Relaxed structures: TiAl6

In TiAl6, every Ti atom was replaced by Zr, Nb or Ta. Each began in the structure of TiAl6, and the atoms and the lattice relaxed within its symmetry.

TiAl6 (C2/m), relaxed in PBEsol (our DFT code):
{"group": "C2/m", "cell": {"a": 9.604, "b": 2.834, "c": 8.449, "beta": 98.71}, "sites": [["Al", "4i", 0.0817, 0, 0.2794], ["Al", "4i", 0.1396, 0.5, 0.5703], ["Al", "4i", 0.2057, 0, 0.8629], ["Ti", "2b", 0, 0.5, 0]]}

TiAl6 (C2/m), relaxed in BEEF-vdW (VASP):
{"group": "C2/m", "cell": {"a": 9.643, "b": 2.846, "c": 8.48, "beta": 98.75}, "sites": [["Al", "4i", 0.0818, 0, 0.2809], ["Al", "4i", 0.1396, 0.5, 0.5703], ["Al", "4i", 0.2063, 0, 0.862], ["Ti", "2b", 0, 0.5, 0]]}

TiAl6 (C2/m), relaxed in HSE06 (our DFT code):
{"group": "C2/m", "cell": {"a": 9.681, "b": 2.853, "c": 8.424, "beta": 99.05}, "sites": [["Al", "4i", 0.0848, 0, 0.2794], ["Al", "4i", 0.1389, 0.5, 0.5702], ["Al", "4i", 0.2044, 0, 0.8641], ["Ti", "2b", 0, 0.5, 0]]}

ZrAl6 (C2/m), relaxed in PBEsol (our DFT code):
{"group": "C2/m", "cell": {"a": 9.887, "b": 2.873, "c": 8.65, "beta": 99.47}, "sites": [["Al", "4i", 0.0835, 0, 0.2911], ["Al", "4i", 0.1397, 0.5, 0.5701], ["Al", "4i", 0.2089, 0, 0.8571], ["Zr", "2b", 0, 0.5, 0]]}

ZrAl6 (C2/m), relaxed in r2SCAN (our DFT code):
{"group": "C2/m", "cell": {"a": 9.905, "b": 2.875, "c": 8.608, "beta": 98.61}, "sites": [["Al", "4i", 0.0837, 0, 0.2935], ["Al", "4i", 0.1397, 0.5, 0.5718], ["Al", "4i", 0.2112, 0, 0.8565], ["Zr", "2b", 0, 0.5, 0]]}

NbAl6 (C2/m), relaxed in HSE06 (our DFT code):
{"group": "C2/m", "cell": {"a": 9.544, "b": 2.88, "c": 8.596, "beta": 101.29}, "sites": [["Al", "4i", 0.0808, 0, 0.2794], ["Al", "4i", 0.1389, 0.5, 0.5695], ["Al", "4i", 0.205, 0, 0.8619], ["Nb", "2b", 0, 0.5, 0]]}

TaAl6 (C2/m), relaxed in BEEF-vdW (VASP):
{"group": "C2/m", "cell": {"a": 9.632, "b": 2.856, "c": 8.573, "beta": 100.0}, "sites": [["Al", "4i", 0.0797, 0, 0.2833], ["Al", "4i", 0.1399, 0.5, 0.5712], ["Al", "4i", 0.2063, 0, 0.8616], ["Ta", "2b", 0, 0.5, 0]]}

TaAl6 (C2/m), relaxed in r2SCAN (our DFT code):
{"group": "C2/m", "cell": {"a": 9.561, "b": 2.835, "c": 8.529, "beta": 99.6}, "sites": [["Al", "4i", 0.0779, 0, 0.2832], ["Al", "4i", 0.1403, 0.5, 0.5717], ["Al", "4i", 0.2075, 0, 0.8619], ["Ta", "2b", 0, 0.5, 0]]}

TaAl6 (C2/m), relaxed in HSE06 (our DFT code):
{"group": "C2/m", "cell": {"a": 9.594, "b": 2.863, "c": 8.568, "beta": 100.48}, "sites": [["Al", "4i", 0.0807, 0, 0.2802], ["Al", "4i", 0.1391, 0.5, 0.571], ["Al", "4i", 0.2048, 0, 0.8633], ["Ta", "2b", 0, 0.5, 0]]}

ZrAl6 (C2/m), held on the lattice of TiAl6, relaxed in PBEsol (our DFT code):
{"group": "C2/m", "cell": {"a": 9.604, "b": 2.834, "c": 8.448, "beta": 98.71}, "sites": [["Al", "4i", 0.0806, 0, 0.2925], ["Al", "4i", 0.1401, 0.5, 0.5712], ["Al", "4i", 0.2111, 0, 0.8553], ["Zr", "2b", 0, 0.5, 0]]}

ZrAl6 (C2/m), held on the lattice of TiAl6, relaxed in r2SCAN (our DFT code):
{"group": "C2/m", "cell": {"a": 9.576, "b": 2.838, "c": 8.407, "beta": 97.96}, "sites": [["Al", "4i", 0.0806, 0, 0.2948], ["Al", "4i", 0.14, 0.5, 0.5725], ["Al", "4i", 0.2132, 0, 0.8545], ["Zr", "2b", 0, 0.5, 0]]}

ZrAl6 (C2/m), held on the lattice of TiAl6, relaxed in HSE06 (our DFT code):
{"group": "C2/m", "cell": {"a": 9.683, "b": 2.852, "c": 8.425, "beta": 99.07}, "sites": [["Al", "4i", 0.0845, 0, 0.2928], ["Al", "4i", 0.1393, 0.5, 0.5708], ["Al", "4i", 0.2102, 0, 0.8566], ["Zr", "2b", 0, 0.5, 0]]}
